Relaxed structures: CdZnS2

In CdZnS2, every S atom was replaced by O, Se or Te. Each began in the structure of CdZnS2, and the atoms and the lattice relaxed within its symmetry.

CdZnSe2 (R3m), held on the lattice of CdZnS2, relaxed in PBE (VASP):
{"group": "R3m", "cell": {"a": 4.013, "c": 19.872}, "sites": [["Cd", "3a", 0, 0, 0.497], ["Se", "3a", 0, 0, 0.3689], ["Se", "3a", 0, 0, 0.8824], ["Zn", "3a", 0, 0, 0.0018]]}
